Relaxed structures: Mg3ZnO4

The amount of Bi in Mg3ZnO4 was varied, by putting it in place of one Mg atom in cells of 32 and 16 atoms. In each cell the atoms and the lattice relaxed.

Bi substituting for Mg in Mg3ZnO4 (Pm-3m), 8.33% Bi, relaxed in r2SCAN:
{"group": "I4/mmm", "cell": {"a": 8.664, "c": 8.661}, "sites": [["Bi", "2a", 0, 0, 0], ["Mg", "2b", 0, 0, 0.5], ["Mg", "4c", 0, 0.5, 0], ["Mg", "16n", 0, 0.2566, 0.2567], ["O", "4d", 0, 0.5, 0.25], ["O", "4e", 0, 0, 0.2673], ["O", "8f", 0.25, 0.25, 0.25], ["O", "8i", 0, 0.2683, 0], ["O", "8j", 0, 0.2502, 0.5], ["Zn", "8h", 0.2441, 0.2441, 0.5]]}

Bi substituting for Mg in Mg3ZnO4 (Pm-3m), 8.33% Bi, relaxed in PBEsol:
{"group": "I4/mmm", "cell": {"a": 8.67, "c": 8.669}, "sites": [["Bi", "2a", 0, 0, 0], ["Mg", "2b", 0, 0, 0.5], ["Mg", "4c", 0, 0.5, 0], ["Mg", "16n", 0, 0.2564, 0.2565], ["O", "4d", 0, 0.5, 0.25], ["O", "4e", 0, 0, 0.2669], ["O", "8f", 0.25, 0.25, 0.25], ["O", "8i", 0, 0.2676, 0], ["O", "8j", 0, 0.2503, 0.5], ["Zn", "8h", 0.2441, 0.2441, 0.5]]}

Bi substituting for Mg in Mg3ZnO4 (Pm-3m), 16.7% Bi, relaxed in r2SCAN:
16
Lattice="0 6.2569 0.0086 0 -0.0086 -6.2569 -4.4183 -3.1328 -3.1328" pbc="T T T"
O -4.269 1.553 -7.819
O -2.209 0.096 -6.362
O -2.209 3.031 -6.342
Bi -2.208 -1.571 -4.695
Mg -2.209 1.558 -4.691
O 0 1.558 -4.691
Mg 0 -0.004 -3.128
Zn 0 3.124 -3.124
O -2.209 0.085 -3.04
O -2.209 3.019 -3.019
Mg -2.209 -1.566 -1.566
Mg -2.209 1.562 -1.562
O -0.148 1.562 -1.562
O 0 4.691 -1.558
Zn 0 0 0
Mg 0 3.128 0.004

Bi substituting for Mg in Mg3ZnO4 (Pm-3m), 16.7% Bi, relaxed in PBEsol:
16
Lattice="0 6.2585 0.0096 0 -0.0096 -6.2585 -4.4187 -3.134 -3.134" pbc="T T T"
O -4.273 1.553 -7.821
O -2.21 0.093 -6.361
O -2.209 3.032 -6.341
Bi -2.209 -1.572 -4.696
Mg -2.209 1.557 -4.692
O 0 1.557 -4.692
Mg 0 -0.005 -3.129
Zn 0 3.124 -3.124
O -2.209 0.083 -3.042
O -2.21 3.022 -3.022
Mg -2.209 -1.567 -1.567
Mg -2.209 1.562 -1.562
O -0.145 1.562 -1.562
O 0 4.692 -1.557
Zn 0 0 0
Mg 0 3.129 0.005
